Relaxed structures: MnCoGe

In MnCoGe, every Ge atom was replaced by Al, Si or Sn. Each began in the structure of MnCoGe, and the atoms and the lattice relaxed within its symmetry.

MnCoGe (I4mm), spin-polarized, relaxed in PBEsol (our DFT code):
{"group": "I4mm", "cell": {"a": 2.807, "c": 8.839}, "sites": [["Co", "2a", 0, 0, 0.6661], ["Ge", "2a", 0, 0, 0.3193], ["Mn", "2a", 0, 0, 0.9917]]}

MnCoGe (I4mm), spin-polarized, relaxed in HISS (our DFT code) (doubtful):
{"group": "I4mm", "cell": {"a": 3.119, "c": 8.749}, "sites": [["Co", "2a", 0, 0, 0.668], ["Ge", "2a", 0, 0, 0.3074], ["Mn", "2a", 0, 0, 0.0017]]}

MnCoSn (I4mm), spin-polarized, relaxed in r2SCAN (VASP):
{"group": "I4mm", "cell": {"a": 3.239, "c": 8.905}, "sites": [["Co", "2a", 0, 0, 0.6472], ["Mn", "2a", 0, 0, 0.01], ["Sn", "2a", 0, 0, 0.32]]}

MnCoSn (I4mm), spin-polarized, relaxed in HISS (our DFT code) (doubtful):
{"group": "I4mm", "cell": {"a": 3.274, "c": 9.318}, "sites": [["Co", "2a", 0, 0, 0.654], ["Mn", "2a", 0, 0, 0.0096], ["Sn", "2a", 0, 0, 0.3135]]}

MnCoSi (I4mm), held on the lattice of MnCoGe, spin-polarized, relaxed in PBEsol (our DFT code):
{"group": "I4mm", "cell": {"a": 2.807, "c": 8.839}, "sites": [["Co", "2a", 0, 0, 0.6719], ["Mn", "2a", 0, 0, 0.9879], ["Si", "2a", 0, 0, 0.3173]]}
